Tetragonal Si3C2Sn from first principles

The starting structure is that of Si (Fd-3m), with 1/6 of the Si replaced by Sn and 1/3 of the Si replaced by C in one ordered arrangement.

We optimised the atoms and lattice with plane-wave PBE in VASP, keeping the symmetry. For comparison we relaxed it with the machine-learned potential PET-OMat-S.

Computing times, on virtual CPUs of a shared server
Method | k-points | One run
PBE (VASP) | 12×12×12 | 3.2 min on 1 CPU
PET-OMat-S | n/a | under 1 s on 1 CPU
One run is the wall time to compute the 6-atom cell from scratch, at fixed geometry with those k-points, plus any analysis of its bands, orbitals and charges, which differs between methods.

A machine-learned potential finds that this structure, once disturbed, distorts and gains at least 78 meV per atom. The density of states is a broadened average over interpolated bands, and can be 20% or more from the value at the Fermi level itself. The formation energy's elemental references include diamond-cubic C.

Tetragonal, I-4m2 (No. 119), with a = 3.061 Å, c = 19.944 Å
C 4e (0, 0, 0.3051)
Si 4f (0, 1/2, 0.1390), 2d (1/2, 0, 1/4)
Sn 2a (0, 0, 0)

At 0 K, PET-OMat-S finds it unstable against strain. In PBE it is unstable against its elements.

Method | Formation energy (eV/atom) | Volume per atom (Å³) | Density of states at E_F (states/eV per atom)
PBE | 0.198 | 15.57 | 0.26
PET-OMat-S | 0.181 | 15.41 | n/a

It has no band gap in PBE.